Crystal record: BaGa4Sn (P3m1)

This crystal was built from BaSn5 (P6/mmm) by replacing 80% of the Sn by Ga in an ordered pattern.

How was it computed?
We optimised the atoms and lattice with plane-wave r2SCAN in VASP, keeping the symmetry. We then ran rVV10 (VASP) on the result. For comparison we relaxed it with PBEsol (GPAW) and the machine-learned potential SevenNet-0.

Computing times, on virtual CPUs of a shared Intel Xeon server
Method | k-points | One run
r2SCAN (VASP) | 9×9×6 | not given
r2SCAN (GPAW) | 9×9×6 | 1.7 min on 6 CPUs
PBEsol (GPAW) | 9×9×6 | 92 s on 2 CPUs
rVV10 (VASP) | 9×9×6 | not given
SevenNet-0 | n/a | under 1 s on 1 CPU
One run is the wall time to compute the 6-atom cell from scratch, at fixed geometry with those k-points, plus any analysis of its bands, orbitals and charges, which differs between methods.

The density of states is a broadened average over interpolated bands, and can be 20% or more from the value at the Fermi level itself.

What does the calculation predict?
Method | Formation energy (eV/atom) | Volume per atom (Å³) | Bulk modulus (GPa) | Density of states within 0.4 eV of E_F (states/eV per atom)
r2SCAN | −0.266 | 24.30 | n/a | 0.41
PBEsol | −0.314 | 23.48 | n/a | 0.42
SevenNet-0 | −0.314 | 24.99 | 34 | n/a
rVV10 | n/a | n/a | n/a | 0.45

It has no band gap in r2SCAN.

What is known of its stability?
At 0 K, SevenNet-0 finds no imaginary vibration in a supercell of 48 atoms.

Where are the atoms?
Trigonal, P3m1 (No. 156), with a = 4.765 Å, c = 7.416 Å
Ga 1c (2/3, 1/3, 0.835), 1a (0, 0, 0.014), 1c (2/3, 1/3, 0.192), 1b (1/3, 2/3, 0.180)
Sn 1b (1/3, 2/3, 0.791)
Ba 1a (0, 0, 0.488)